Relaxed structures: VHfS2Se2

Biaxial strain was applied to a sheet of VHfS2Se2 in its plane. Positive strain is tensile. Only the atoms relaxed in the strained cells.

A sheet of VHfS2Se2, +0.5% biaxial strain in its plane, spin-polarized, relaxed in PBE (VASP) (doubtful):
6
Lattice="6.1311 0 0 0 3.5198 0 0 0 16.3093" pbc="T T F"
Se 5.035 1.76 6.504
S 2.129 0 6.79
Hf 0 0 8.155
V 3.066 1.76 8.155
S 4.002 0 9.519
Se 1.096 1.76 9.806

A sheet of VHfS2Se2, +1% biaxial strain in its plane, spin-polarized, relaxed in PBE (VASP) (doubtful):
6
Lattice="6.1616 0 0 0 3.5373 0 0 0 16.3093" pbc="T T F"
Se 5.061 1.769 6.511
S 2.139 0 6.798
Hf 0 0 8.155
V 3.081 1.769 8.155
S 4.023 0 9.511
Se 1.101 1.769 9.798

A sheet of VHfS2Se2, +1.5% biaxial strain in its plane, spin-polarized, relaxed in PBE (VASP) (doubtful):
6
Lattice="6.1922 0 0 0 3.5548 0 0 0 16.3093" pbc="T T F"
Se 5.086 1.777 6.519
S 2.149 0 6.807
Hf 0 0 8.155
V 3.096 1.777 8.155
S 4.043 0 9.503
Se 1.106 1.777 9.791
